Relaxed structures from a DFT study of Bi on Al's site in AlAs (F-43m)

They can include metastable forms and reference structures, such as a clean host or a free molecule. Learned potentials proposed many of the starting structures, and made any amorphous part.

A periodic cell (Al26As27Bi, charge +2), relaxed in r2SCAN:
54
Lattice="-8.5181 0 8.5181 0 8.5181 8.5181 -8.5181 8.5181 0" pbc="T T T"
Al -2.909 2.9 0.031
Al -5.651 5.643 0.067
Al -2.838 5.638 2.844
Al -2.87 0.035 2.877
Al -0.035 2.892 2.908
Al -8.444 5.641 2.871
Al -5.614 8.43 2.906
As -4.256 4.232 4.263
As -7.087 7.085 4.29
As -9.925 9.926 4.27
Al -5.643 0.035 5.644
Al -8.48 2.901 5.605
Al -2.91 8.438 5.607
Al -5.67 5.639 5.683
Al -0.064 5.641 5.651
Al -11.354 5.707 5.682
Al -8.511 8.512 5.696
Al -11.361 11.333 5.68
Al -5.702 11.363 5.697
As -7.107 4.25 7.111
As -9.935 7.101 7.103
As -4.277 7.089 7.096
As -12.773 9.926 7.113
As -7.096 9.937 7.1
As -9.94 12.75 7.098
Bi -8.527 0.094 8.511
Al -5.613 2.893 8.489
Al -2.864 5.642 8.461
Al -8.518 5.687 8.518
Al -11.344 8.512 8.523
Al -5.69 8.513 8.515
Al -8.516 11.341 8.52
As -9.926 4.25 9.927
As -12.751 7.085 9.947
As -7.102 7.102 9.933
As -9.938 9.938 9.937
As -4.259 9.926 9.925
As -7.089 12.747 9.945
As -12.76 12.809 9.955
As -10.021 15.508 10.037
As -15.435 10.076 10.124
Al -8.522 8.514 11.341
Al -11.339 11.363 11.334
Al -5.684 5.704 11.352
Al -5.668 11.331 11.365
As -9.943 7.09 12.754
As -7.109 9.926 12.771
As -12.783 9.985 12.771
As -15.599 12.809 12.794
As -9.96 12.813 12.753
As -12.778 15.621 12.775
As -10.13 10.095 15.417
As -15.526 15.511 15.526
As -12.801 12.813 15.594

A periodic cell (Al26As27Bi, charge -2), relaxed in r2SCAN:
54
Lattice="-8.5181 0 8.5181 0 8.5181 8.5181 -8.5181 8.5181 0" pbc="T T T"
Al -5.707 2.913 2.807
Al -2.884 0.101 2.926
Al -8.568 5.671 2.9
As -7.117 7.13 4.232
As -4.266 4.301 4.251
As -9.911 10.011 4.255
Al -5.594 0.1 5.638
Al -8.496 2.819 5.735
Al -2.833 2.859 5.684
Al -11.338 5.677 5.692
Al -5.71 5.714 5.672
Al -8.527 8.548 5.668
Al -2.836 8.501 5.684
As -7.084 4.277 7.105
As -9.925 7.125 7.11
As -4.293 7.111 7.098
As -12.779 10.01 7.123
As -7.096 9.957 7.105
As -9.946 12.791 7.093
Bi -8.857 16.208 8.207
Al -11.306 2.826 8.535
Al -14.137 5.675 8.461
Al -8.505 5.689 8.529
Al -2.863 5.694 8.504
Al -11.366 8.549 8.507
Al -5.68 8.533 8.53
Al -8.534 11.372 8.502
Al -14.262 11.347 8.611
As -15.731 9.89 9.817
As -12.802 7.13 9.915
As -9.932 9.959 9.943
As -4.274 9.985 9.95
As -12.798 12.757 9.928
As -7.135 12.864 9.897
As -9.931 4.278 9.952
As -7.077 7.108 9.962
As -10.378 15.343 10.36
Al -11.365 5.715 11.327
Al -14.272 8.595 11.279
Al -16.942 11.348 11.289
Al -8.507 8.536 11.359
Al -11.376 11.365 11.374
Al -14.159 14.194 11.398
As -9.939 7.113 12.744
As -12.794 9.913 12.764
As -7.082 9.986 12.761
As -9.92 12.714 12.842
As -15.627 12.758 12.76
As -12.744 15.654 12.815
Al -8.536 5.694 14.175
Al -14.183 11.365 14.18
As -15.221 15.366 15.194
As -9.978 9.96 15.58
As -12.714 12.721 15.627

A periodic cell (Al26As27Bi, charge -1, atomic moments summing to 0.5 μB), relaxed in r2SCAN:
54
Lattice="-8.5181 0 8.5181 0 8.5181 8.5181 -8.5181 8.5181 0" pbc="T T T"
Bi -8.111 8.001 0.385
As -4.298 4.304 4.214
As -7.144 7.126 4.232
As -9.988 9.972 4.229
Al -2.866 2.894 5.647
Al -5.721 5.712 5.647
Al -8.56 8.541 5.647
As -12.801 9.973 7.045
As -7.126 4.279 7.06
As -9.973 7.111 7.058
As -4.289 7.116 7.072
As -7.135 9.957 7.068
As -9.963 12.839 7.071
Al -5.683 2.889 8.467
Al -8.549 5.689 8.485
Al -2.927 5.668 8.507
Al -11.382 8.541 8.472
Al -5.707 8.536 8.493
Al -8.549 11.387 8.481
As -9.973 4.278 9.906
As -12.799 7.125 9.886
As -7.128 7.111 9.905
As -9.962 9.959 9.896
As -4.306 9.982 9.905
As -12.809 12.76 9.918
As -7.147 12.836 9.883
As -15.449 10.174 10.097
As -10.281 15.423 10.192
Al -8.565 2.884 11.345
Al -11.382 5.714 11.311
Al -5.713 5.674 11.322
Al -8.54 8.536 11.325
Al -5.733 11.408 11.299
Al -14.185 8.529 11.363
Al -2.951 8.566 11.374
Al -11.38 11.354 11.353
Al -8.579 14.179 11.38
As -9.958 7.117 12.746
As -7.128 9.982 12.728
As -15.635 12.755 12.741
As -12.813 15.611 12.735
As -12.747 9.916 12.801
As -9.949 12.726 12.805
Al -8.527 5.665 14.106
Al -5.654 8.57 14.078
Al -11.306 8.548 14.246
Al -8.568 11.306 14.236
Al -14.196 11.353 14.169
Al -11.389 14.181 14.159
As -15.345 15.414 15.257
As -12.741 12.724 15.6
As -9.85 9.863 15.703
Al -11.316 11.304 16.982
Al -14.167 14.177 16.969

A periodic cell (Al26As27Bi, charge +1, atomic moments summing to 0.5 μB), relaxed in r2SCAN:
54
Lattice="-8.5181 0 8.5181 0 8.5181 8.5181 -8.5181 8.5181 0" pbc="T T T"
Al -2.894 2.892 0.031
Al -5.649 5.646 0.033
Al -2.844 5.655 2.845
Al -2.882 0.024 2.886
Al -0.031 2.89 2.894
Al -8.479 5.645 2.871
Al -5.635 8.466 2.884
As -4.256 4.237 4.263
As -7.093 7.089 4.278
As -9.931 9.928 4.269
Al -5.634 0.024 5.633
Al -8.483 2.892 5.623
Al -0.034 5.644 5.646
Al -2.885 8.466 5.632
Al -11.351 5.694 5.684
Al -5.67 5.655 5.677
Al -8.512 8.515 5.69
Al -11.355 11.344 5.683
Al -5.69 11.354 5.689
As -7.101 4.265 7.106
As -9.935 7.102 7.102
As -4.271 7.089 7.099
As -12.771 9.929 7.106
As -7.099 9.936 7.102
As -9.936 12.765 7.101
Bi -8.522 0.049 8.515
Al -5.624 2.89 8.492
Al -2.87 5.643 8.489
Al -8.518 5.691 8.518
Al -11.349 8.515 8.522
Al -5.686 8.515 8.515
Al -8.516 11.349 8.52
As -9.932 4.265 9.933
As -12.762 7.089 9.94
As -7.102 7.104 9.934
As -9.936 9.936 9.935
As -4.264 9.929 9.933
As -7.095 12.763 9.939
As -12.768 12.791 9.956
As -15.438 10.118 10.119
As -10.085 15.482 10.089
Al -8.522 8.516 11.347
Al -11.347 11.354 11.347
Al -5.687 5.694 11.351
Al -5.674 11.346 11.359
As -9.939 7.09 12.761
As -7.102 9.929 12.768
As -12.778 9.955 12.776
As -15.601 12.79 12.785
As -9.953 12.791 12.767
As -12.777 15.603 12.776
As -10.122 10.123 15.429
As -15.47 15.483 15.464
As -12.787 12.792 15.598

A periodic cell (Al26As27Bi), relaxed in r2SCAN:
54
Lattice="-8.5181 0 8.5181 0 8.5181 8.5181 -8.5181 8.5181 0" pbc="T T T"
Al -2.824 2.813 0.061
Bi -8.404 8.373 0.13
Al -2.907 0.009 2.905
Al -5.633 8.522 2.898
Al -8.533 11.39 2.891
As -4.277 4.285 4.248
As -7.115 7.113 4.262
As -9.959 9.952 4.272
Al -5.618 0.004 5.615
Al -8.469 2.819 5.706
Al -2.849 2.869 5.679
Al -11.346 5.652 5.699
Al -5.689 5.691 5.68
Al -8.533 8.527 5.688
Al -2.821 8.467 5.711
Al -5.662 11.328 5.706
As -7.08 4.268 7.117
As -9.94 7.098 7.106
As -4.266 7.085 7.126
As -7.107 9.936 7.115
As -12.781 9.957 7.085
As -9.944 12.813 7.102
Al -8.515 5.678 8.526
Al -11.362 8.53 8.505
Al -5.686 8.511 8.535
Al -14.149 11.396 8.526
Al -8.532 11.368 8.513
Al -11.409 14.152 8.553
As -12.784 7.115 9.928
As -9.938 9.94 9.935
As -7.124 12.815 9.925
As -9.933 4.272 9.957
As -7.092 7.085 9.954
As -4.283 9.941 9.962
As -12.766 12.748 9.979
As -15.425 10.164 10.138
As -10.207 15.436 10.184
Al -5.705 11.384 11.347
Al -11.365 5.694 11.354
Al -8.515 8.515 11.353
Al -11.339 11.332 11.393
Al -14.191 14.175 11.377
Al -8.553 14.158 11.422
As -9.919 7.091 12.781
As -12.73 9.912 12.837
As -7.09 9.936 12.769
As -15.596 12.742 12.794
As -9.918 12.726 12.839
As -12.764 15.584 12.792
Al -17.009 14.158 14.161
As -15.358 15.428 15.374
As -9.975 9.985 15.588
As -12.722 12.715 15.639
Al -14.128 14.139 17.021

A periodic cell (Al26As27Bi, charge -1, atomic moments summing to 0.5 μB), relaxed in r2SCAN:
54
Lattice="-8.5181 0 8.5181 0 8.5181 8.5181 -8.5181 8.5181 0" pbc="T T T"
Al -5.666 2.931 2.849
Al -8.526 5.682 2.933
Al -2.88 0.089 2.954
As -4.227 4.33 4.287
As -7.084 7.143 4.277
As -9.911 10.013 4.295
Al -5.56 0.089 5.639
Al -8.467 2.885 5.698
Al -11.332 5.692 5.699
Al -5.66 5.738 5.712
Al -8.504 8.561 5.699
Al -11.302 11.444 5.725
As -7.063 4.299 7.121
As -9.916 7.132 7.115
As -4.239 7.144 7.139
As -12.731 10.018 7.118
As -7.079 9.98 7.127
As -9.893 12.878 7.144
Bi -0.27 8.003 8.25
Al -14.099 5.683 8.503
Al -8.491 5.71 8.537
Al -11.333 8.562 8.525
Al -8.494 11.415 8.536
Al -11.336 2.886 8.562
Al -5.659 8.561 8.553
Al -14.223 11.348 8.564
Al -11.388 14.211 8.583
As -12.75 7.14 9.946
As -15.666 9.928 9.882
As -7.088 12.879 9.942
As -9.91 4.3 9.964
As -7.068 7.13 9.966
As -9.905 9.983 9.95
As -4.251 9.999 9.981
As -12.801 12.752 9.951
As -10.25 15.43 10.322
Al -14.227 8.567 11.318
Al -16.986 11.351 11.325
Al -11.317 5.737 11.374
Al -8.481 8.564 11.373
Al -11.355 11.37 11.378
Al -14.165 14.207 11.385
As -9.892 7.145 12.795
As -12.783 9.93 12.768
As -7.051 9.997 12.783
As -15.599 12.755 12.75
As -9.92 12.753 12.823
As -12.746 15.637 12.806
Al -11.347 8.544 14.204
Al -14.173 11.371 14.194
Al -16.971 14.211 14.167
As -15.233 15.433 15.303
As -10.035 10.122 15.516
As -12.727 12.755 15.628

A periodic cell (Al26As27Bi, charge -1, atomic moments summing to 0.5 μB), relaxed in r2SCAN:
54
Lattice="-8.5181 0 8.5181 0 8.5181 8.5181 -8.5181 8.5181 0" pbc="T T T"
Al -2.864 2.897 0.065
Al -5.686 2.908 2.881
Al -8.54 5.692 2.927
Al -11.407 8.583 2.961
As -4.255 4.323 4.313
As -7.113 7.149 4.289
As -9.932 9.999 4.304
Al -8.494 2.903 5.703
Al -11.358 5.681 5.72
Al -5.699 5.734 5.727
Al -2.881 8.545 5.683
Al -14.113 8.591 5.671
Al -8.53 8.557 5.72
Al -11.339 11.411 5.737
Al -5.689 11.371 5.681
As -7.091 4.297 7.147
As -9.947 7.129 7.137
As -12.773 10.008 7.148
As -7.103 9.981 7.145
As -4.276 7.137 7.152
As -9.935 12.847 7.152
Bi -0.41 8.039 8.137
Al -14.149 5.685 8.536
Al -8.523 5.707 8.56
Al -11.366 8.557 8.551
Al -5.687 8.555 8.571
Al -14.281 11.317 8.6
Al -8.528 11.404 8.557
Al -11.413 14.203 8.593
As -15.743 9.87 9.855
As -12.841 12.749 9.948
As -9.938 4.291 9.984
As -12.79 7.141 9.967
As -7.091 7.122 9.99
As -9.943 9.983 9.981
As -4.271 9.987 10.001
As -7.109 12.85 9.969
As -10.238 15.442 10.293
Al -14.288 8.581 11.306
Al -17.004 11.313 11.314
Al -11.356 5.726 11.383
Al -8.514 8.554 11.392
Al -11.399 11.378 11.396
Al -14.193 14.19 11.408
As -9.933 7.136 12.801
As -12.834 9.922 12.762
As -7.085 9.983 12.813
As -15.652 12.746 12.757
As -9.939 12.772 12.814
As -12.771 15.633 12.827
Al -17.011 14.2 14.186
As -15.293 15.44 15.35
As -10.14 10.198 15.458
As -12.782 12.767 15.651

A periodic cell (Al63As64Bi, charge +2), relaxed in r2SCAN:
128
Lattice="-11.3574 0 11.3574 0 11.3574 11.3574 -11.3574 11.3574 0" pbc="T T T"
Al -2.909 2.912 0.041
Al -5.684 5.69 0.014
Al -8.461 8.465 0.059
Al -5.687 2.847 2.847
Al -2.893 0.049 2.896
Al -0.042 2.909 2.91
Al -8.503 5.663 2.853
Al -2.849 5.683 2.85
Al -11.296 8.465 2.898
Al -5.661 8.501 2.856
Al -8.446 11.3 2.912
As -4.257 4.254 4.26
As -7.092 7.093 4.264
As -9.93 9.938 4.289
As -12.77 12.777 4.277
Al -5.678 0.018 5.678
Al -8.508 2.847 5.668
Al -2.846 2.846 5.691
Al -11.34 5.69 5.673
Al -5.676 5.669 5.681
Al -0.015 5.687 5.684
Al -14.193 8.532 5.688
Al -8.499 8.501 5.697
Al -2.853 8.502 5.666
Al -5.678 11.343 5.679
Al -11.353 11.36 5.708
Al -8.52 14.205 5.7
As -7.097 4.254 7.099
As -9.935 7.101 7.105
As -4.26 7.092 7.097
As -12.774 9.94 7.106
As -7.097 9.941 7.102
As -15.612 12.777 7.104
As -9.931 12.783 7.106
As -12.773 15.615 7.101
Al -11.313 2.913 8.445
Al -2.912 11.302 8.444
Al -8.463 0.049 8.462
Al -5.667 2.846 8.512
Al -14.199 5.71 8.515
Al -8.505 5.683 8.509
Al -2.85 5.662 8.508
Al -17.027 8.531 8.521
Al -11.35 8.524 8.523
Al -5.689 8.502 8.505
Al -0.055 8.463 8.461
Al -14.191 11.362 8.524
Al -8.519 11.355 8.523
Al -11.359 14.194 8.524
Al -5.701 14.207 8.519
Al -8.524 17.033 8.525
As -9.94 4.275 9.942
As -12.777 7.11 9.937
As -7.1 7.101 9.937
As -15.61 9.94 9.94
As -9.936 9.943 9.939
As -4.281 9.939 9.935
As -18.44 12.777 9.944
As -12.775 12.779 9.94
As -7.104 12.785 9.935
As -15.614 15.615 9.942
As -9.935 15.615 9.937
As -12.778 18.437 9.937
Al -8.448 2.909 11.317
Al -5.673 5.687 11.344
Al -2.895 8.463 11.304
Bi -11.362 0.049 11.353
Al -11.356 5.706 11.358
Al -14.192 8.524 11.364
Al -8.52 8.522 11.352
Al -17.009 11.36 11.361
Al -11.356 11.36 11.359
Al -5.704 11.361 11.355
Al -14.191 14.194 11.355
Al -8.521 14.197 11.362
Al -11.356 17.013 11.358
As -12.773 4.275 12.773
As -15.611 7.101 12.778
As -9.936 7.109 12.778
As -18.428 9.938 12.784
As -12.776 9.943 12.777
As -7.104 9.941 12.775
As -15.61 12.783 12.782
As -9.938 12.781 12.776
As -4.273 12.778 12.77
As -18.434 15.644 12.796
As -12.778 15.615 12.778
As -7.097 15.617 12.775
As -9.934 18.435 12.78
As -15.623 18.455 12.789
As -21.135 12.924 12.939
As -12.896 21.167 12.902
Al -8.516 5.704 14.199
Al -11.363 8.522 14.193
Al -5.688 8.531 14.194
Al -14.193 11.355 14.194
Al -8.522 11.363 14.191
Al -17.015 14.205 14.195
Al -11.352 14.197 14.193
Al -14.189 17.033 14.19
As -12.779 7.101 15.612
As -15.614 9.941 15.616
As -9.939 9.941 15.608
As -18.439 12.806 15.634
As -12.78 12.785 15.609
As -7.101 12.779 15.611
As -21.277 15.644 15.638
As -15.616 15.635 15.614
As -9.939 15.617 15.616
As -18.454 18.472 15.618
As -12.787 18.458 15.623
As -15.627 21.295 15.628
Al -8.521 8.531 17.026
Al -11.36 11.361 17.008
Al -14.195 14.207 17.013
Al -17.038 17.05 17.034
As -12.78 9.939 18.431
As -15.634 12.809 18.437
As -9.943 12.778 18.438
As -12.797 15.648 18.433
As -21.283 18.455 18.448
As -18.445 21.295 18.444
As -18.458 15.635 18.456
As -15.621 18.472 18.451
As -12.943 12.933 21.126
As -21.172 21.168 21.174
As -15.638 15.647 21.274
As -18.45 18.458 21.285

A periodic cell (Al63As64Bi), relaxed in r2SCAN:
128
Lattice="-11.3574 0 11.3574 0 11.3574 11.3574 -11.3574 11.3574 0" pbc="T T T"
Al -2.869 2.867 0.023
Al -5.668 5.662 0.007
Bi -11.325 11.292 0.032
Al -5.686 2.842 2.842
Al -2.842 5.684 2.841
Al -2.902 0.004 2.902
Al -0.01 2.885 2.887
Al -8.476 11.357 2.88
As -4.262 4.263 4.257
As -7.104 7.105 4.252
As -9.945 9.94 4.251
As -12.784 12.78 4.261
Al -8.514 2.842 5.67
Al -2.845 2.843 5.681
Al -11.349 5.662 5.689
Al -5.683 5.684 5.674
Al -14.195 8.507 5.688
Al -8.524 8.521 5.674
Al -2.837 8.514 5.676
Al -5.669 11.341 5.687
Al -11.362 11.357 5.677
Al -8.515 14.186 5.687
Al -11.36 17.026 5.678
As -7.099 4.264 7.094
As -9.936 7.101 7.097
As -4.261 7.101 7.096
As -12.776 9.937 7.099
As -7.102 9.932 7.101
As -15.617 12.778 7.097
As -9.942 12.771 7.1
As -12.781 15.616 7.102
Al -8.454 0.005 8.455
Al -5.674 2.843 8.512
Al -11.333 2.867 8.488
Al -14.189 5.668 8.524
Al -8.515 5.684 8.514
Al -2.839 5.683 8.518
Al -17.026 8.507 8.518
Al -11.357 8.515 8.518
Al -5.681 8.514 8.519
Al -2.864 11.336 8.492
Al -14.197 11.356 8.517
Al -8.52 11.353 8.521
Al -11.359 14.194 8.519
Al -5.676 14.183 8.525
Al -8.512 17.019 8.518
As -9.931 4.266 9.938
As -12.774 7.095 9.94
As -7.098 7.097 9.939
As -15.615 9.937 9.937
As -9.938 9.933 9.939
As -4.261 9.931 9.944
As -18.452 12.78 9.93
As -12.776 12.774 9.938
As -7.099 12.77 9.943
As -15.612 15.616 9.933
As -9.941 15.614 9.941
As -12.775 18.465 9.939
Al -8.469 2.885 11.346
Al -11.354 5.679 11.359
Al -14.196 8.515 11.356
Al -8.517 8.513 11.36
Al -17.036 11.357 11.352
Al -11.356 11.353 11.358
Al -5.68 11.352 11.364
Al -14.195 14.194 11.356
Al -8.52 14.193 11.359
Al -17.037 17.026 11.355
Al -11.358 17.039 11.356
Al -14.251 19.821 11.364
As -12.776 4.266 12.783
As -15.617 7.101 12.777
As -9.934 7.093 12.78
As -18.462 9.94 12.769
As -12.775 9.933 12.776
As -7.097 9.932 12.78
As -15.614 12.771 12.773
As -9.937 12.772 12.777
As -4.265 12.776 12.786
As -18.431 15.628 12.785
As -12.773 15.614 12.774
As -7.105 15.616 12.779
As -15.642 18.418 12.788
As -9.944 18.472 12.77
As -21.116 12.98 12.954
As -13.011 21.099 12.997
Al -17.039 8.521 14.19
Al -11.355 8.514 14.197
Al -14.193 11.353 14.194
Al -8.516 11.353 14.198
Al -17.027 14.187 14.199
Al -11.355 14.193 14.194
Al -19.873 17.03 14.199
Al -14.195 17.019 14.202
Al -8.525 17.044 14.189
Al -11.371 19.825 14.248
Al -17.04 19.864 14.201
As -12.775 7.097 15.616
As -15.613 9.932 15.612
As -9.934 9.932 15.617
As -18.426 12.773 15.646
As -12.77 12.77 15.615
As -7.098 12.776 15.615
As -21.287 15.628 15.64
As -15.611 15.601 15.624
As -9.934 15.616 15.609
As -18.452 18.442 15.62
As -15.641 21.278 15.646
As -12.78 18.414 15.652
Al -11.35 11.352 17.034
Al -14.188 14.183 17.039
Al -17.03 17.023 17.041
Al -19.871 19.864 17.032
Al -17.035 22.709 17.036
As -15.624 12.768 18.448
As -9.928 12.776 18.448
As -12.773 15.617 18.449
As -21.284 18.418 18.429
As -18.425 21.278 18.43
As -12.77 9.931 18.453
As -18.448 15.601 18.46
As -15.609 18.442 18.462
Al -22.708 19.822 19.821
As -21.073 21.1 21.061
As -12.913 12.926 21.158
As -15.622 15.617 21.297
As -18.419 18.414 21.29
Al -19.822 19.825 22.7

A periodic cell (Al63As64Bi, charge +1, atomic moments summing to 0.5 μB), relaxed in r2SCAN:
128
Lattice="-11.3574 0 11.3574 0 11.3574 11.3574 -11.3574 11.3574 0" pbc="T T T"
Al -2.9 2.901 0.023
Al -5.682 5.683 0.006
Al -8.466 8.467 0.026
Al -5.686 2.845 2.844
Al -8.511 5.67 2.845
Al -2.848 5.685 2.846
Al -5.671 8.511 2.846
Al -2.897 0.025 2.896
Al -0.026 2.901 2.898
Al -11.33 8.467 2.892
Al -8.463 11.33 2.895
As -4.26 4.259 4.26
As -7.098 7.099 4.259
As -9.937 9.94 4.271
As -12.777 12.779 4.268
Al -5.679 0.008 5.678
Al -8.512 2.845 5.67
Al -2.845 2.845 5.686
Al -11.349 5.683 5.675
Al -5.679 5.677 5.678
Al -0.009 5.682 5.68
Al -14.196 8.521 5.685
Al -8.511 8.511 5.687
Al -2.848 8.511 5.669
Al -5.68 11.349 5.677
Al -11.358 11.359 5.694
Al -8.519 14.2 5.69
As -7.097 4.259 7.097
As -9.937 7.1 7.098
As -4.26 7.099 7.097
As -12.778 9.939 7.102
As -7.099 9.941 7.098
As -15.616 12.778 7.099
As -9.937 12.781 7.102
As -12.777 15.618 7.098
Al -8.462 0.025 8.46
Al -5.672 2.845 8.512
Al -11.332 2.901 8.457
Al -14.199 5.695 8.515
Al -8.511 5.685 8.511
Al -2.846 5.67 8.511
Al -17.03 8.521 8.518
Al -11.354 8.521 8.518
Al -5.687 8.511 8.51
Al -0.028 8.466 8.463
Al -2.898 11.331 8.459
Al -14.196 11.361 8.519
Al -8.52 11.357 8.519
Al -11.361 14.197 8.52
Al -5.692 14.2 8.517
Al -8.522 17.032 8.519
As -9.939 4.272 9.937
As -12.779 7.107 9.936
As -7.099 7.1 9.937
As -15.614 9.939 9.937
As -9.939 9.942 9.938
As -4.271 9.94 9.936
As -18.448 12.779 9.938
As -12.777 12.779 9.938
As -7.103 12.781 9.936
As -15.618 15.619 9.938
As -9.938 15.616 9.937
As -12.779 18.449 9.936
Al -8.46 2.901 11.333
Al -5.677 5.682 11.35
Al -2.894 8.466 11.331
Bi -11.359 0.016 11.355
Al -11.358 5.697 11.356
Al -14.197 8.521 11.36
Al -8.519 8.521 11.353
Al -17.022 11.359 11.356
Al -11.358 11.359 11.357
Al -5.695 11.359 11.357
Al -14.196 14.197 11.354
Al -8.52 14.197 11.36
Al -11.358 17.024 11.357
As -12.778 4.272 12.776
As -15.618 7.1 12.777
As -9.938 7.106 12.777
As -18.445 9.94 12.777
As -12.778 9.942 12.776
As -7.103 9.939 12.777
As -15.613 12.781 12.777
As -9.939 12.779 12.776
As -4.269 12.779 12.775
As -18.434 15.643 12.789
As -12.778 15.616 12.776
As -7.098 15.618 12.775
As -15.634 18.441 12.784
As -9.937 18.448 12.777
As -21.124 12.955 12.95
As -12.943 21.135 12.942
Al -8.518 5.694 14.197
Al -11.362 8.521 14.195
Al -5.686 8.521 14.195
Al -14.197 11.356 14.194
Al -8.52 11.361 14.194
Al -17.025 14.2 14.196
Al -11.355 14.197 14.194
Al -14.195 17.032 14.193
As -12.779 7.101 15.615
As -15.618 9.941 15.615
As -9.938 9.939 15.611
As -18.436 12.792 15.637
As -12.779 12.781 15.611
As -7.099 12.778 15.614
As -21.284 15.643 15.639
As -15.617 15.624 15.614
As -9.939 15.618 15.616
As -12.785 18.441 15.633
As -18.455 18.463 15.617
As -15.637 21.289 15.636
Al -8.52 8.521 17.029
Al -11.358 11.359 17.019
Al -14.198 14.2 17.022
Al -17.037 17.041 17.035
As -12.78 9.94 18.442
As -15.64 12.793 18.432
As -9.939 12.779 18.445
As -12.791 15.644 18.431
As -21.289 18.441 18.437
As -18.436 21.289 18.434
As -18.458 15.624 18.455
As -15.619 18.463 18.453
As -12.953 12.957 21.118
As -21.131 21.135 21.127
As -15.641 15.644 21.281
As -18.44 18.441 21.286

A periodic cell (Al26As27Bi, charge +2), relaxed in HSE06:
54
Lattice="-8.5181 0 8.5181 0 8.5181 8.5181 -8.5181 8.5181 0" pbc="T T T"
Al -2.91 2.9 0.041
Al -5.641 5.635 0.069
Al -5.667 2.822 2.846
Al -2.841 5.639 2.844
Al -2.87 0.038 2.876
Al -0.041 2.893 2.907
Al -8.444 5.635 2.879
Al -5.61 8.43 2.909
As -4.255 4.236 4.263
As -7.09 7.089 4.294
As -9.927 9.927 4.274
Al -5.646 0.039 5.646
Al -8.472 2.899 5.607
Al -0.065 5.638 5.644
Al -2.91 8.435 5.606
Al -5.669 5.639 5.681
Al -11.35 5.711 5.686
Al -8.514 8.513 5.699
Al -11.36 11.339 5.679
Al -5.704 11.356 5.7
As -7.108 4.258 7.111
As -9.932 7.104 7.105
As -4.282 7.092 7.097
As -12.767 9.926 7.11
As -7.101 9.934 7.104
As -9.937 12.752 7.1
Bi -8.528 0.101 8.505
Al -5.614 2.892 8.481
Al -2.871 5.638 8.458
Al -8.518 5.69 8.519
Al -11.34 8.513 8.522
Al -5.693 8.514 8.516
Al -8.517 11.338 8.519
As -9.926 4.258 9.927
As -12.747 7.089 9.943
As -7.104 7.105 9.931
As -9.934 9.934 9.934
As -4.266 9.926 9.928
As -7.094 12.748 9.941
As -12.765 12.804 9.96
As -10.014 15.508 10.029
As -15.442 10.07 10.118
Al -5.687 5.708 11.349
Al -8.521 8.513 11.34
Al -11.337 11.355 11.332
As -9.942 7.091 12.748
As -7.106 9.927 12.763
As -12.78 9.987 12.774
As -15.595 12.804 12.79
As -9.965 12.805 12.76
As -12.779 15.621 12.777
As -10.126 10.093 15.425
As -15.53 15.507 15.534
As -12.794 12.807 15.588

A periodic cell (Al26As27Bi, charge +1, net moment 1 μB), relaxed in HSE06:
54
Lattice="-8.5181 0 8.5181 0 8.5181 8.5181 -8.5181 8.5181 0" pbc="T T T"
Al -2.884 2.882 0.029
Al -5.647 5.646 0.026
Al -2.843 5.666 2.844
Al -2.879 0.02 2.881
Al -0.029 2.881 2.885
Al -8.488 5.646 2.872
Al -5.64 8.475 2.879
As -4.257 4.248 4.261
As -7.097 7.096 4.27
As -9.935 9.934 4.266
Al -5.639 0.02 5.639
Al -8.485 2.881 5.634
Al -0.027 5.644 5.646
Al -2.879 8.474 5.638
Al -11.354 5.686 5.681
Al -5.672 5.666 5.677
Al -8.516 8.515 5.688
Al -11.353 11.351 5.684
Al -5.685 11.354 5.685
As -7.098 4.266 7.101
As -9.937 7.099 7.099
As -4.265 7.096 7.101
As -12.772 9.935 7.101
As -7.097 9.939 7.099
As -9.934 12.776 7.103
Bi -8.517 0.032 8.517
Al -5.633 2.881 8.492
Al -2.871 5.644 8.495
Al -8.518 5.685 8.519
Al -11.35 8.515 8.519
Al -5.685 8.516 8.518
Al -8.517 11.348 8.519
As -9.937 4.266 9.937
As -12.77 7.096 9.937
As -7.098 7.1 9.937
As -9.938 9.939 9.938
As -4.263 9.935 9.937
As -12.773 12.784 9.948
As -7.099 12.775 9.935
As -15.46 10.099 10.096
As -10.08 15.489 10.081
Al -8.519 8.516 11.349
Al -5.682 5.686 11.355
Al -11.351 11.354 11.352
Al -5.678 11.352 11.356
As -9.937 7.096 12.768
As -12.778 9.949 12.777
As -7.099 9.935 12.77
As -15.608 12.785 12.781
As -9.945 12.785 12.773
As -12.778 15.612 12.777
As -10.096 10.099 15.456
As -15.476 15.489 15.471
As -12.782 12.786 15.606

A periodic cell (Al26As27Bi), relaxed in HSE06:
54
Lattice="-8.5181 0 8.5181 0 8.5181 8.5181 -8.5181 8.5181 0" pbc="T T T"
Al -2.847 2.825 0.02
Bi -8.445 8.376 0.074
Al -0.034 2.87 2.86
Al -5.665 8.517 2.854
As -4.28 4.277 4.238
As -7.131 7.108 4.233
As -9.968 9.948 4.25
Al -8.497 2.827 5.673
Al -2.85 2.865 5.668
Al -5.703 5.691 5.656
Al -8.544 8.523 5.665
Al -2.838 8.479 5.682
Al -5.682 11.332 5.675
As -7.107 4.271 7.087
As -9.956 7.096 7.081
As -4.279 7.089 7.097
As -7.119 9.933 7.091
As -12.785 9.95 7.07
As -9.949 12.808 7.091
Al -5.657 2.872 8.485
Al -2.898 5.644 8.525
Al -8.532 5.684 8.506
Al -11.371 8.523 8.493
Al -5.698 8.511 8.513
Al -8.538 11.362 8.5
As -9.951 4.269 9.929
As -12.803 7.108 9.906
As -7.105 7.086 9.933
As -9.947 9.933 9.921
As -4.291 9.945 9.935
As -12.788 12.749 9.938
As -7.132 12.817 9.904
As -15.477 10.135 10.075
As -10.207 15.459 10.154
Al -11.38 5.691 11.333
Al -8.525 8.512 11.34
Al -5.712 11.387 11.325
Al -2.925 8.533 11.406
Al -11.362 11.333 11.358
Al -14.208 14.173 11.351
Al -8.565 14.163 11.386
As -7.101 9.944 12.747
As -9.941 7.09 12.76
As -12.759 9.908 12.797
As -15.621 12.748 12.769
As -9.939 12.73 12.8
As -12.786 15.583 12.77
Al -8.515 5.645 14.142
Al -5.629 8.535 14.114
Al -11.364 14.17 14.19
As -15.4 15.46 15.35
As -9.996 9.998 15.558
As -12.756 12.729 15.613
Al -14.166 14.161 16.989
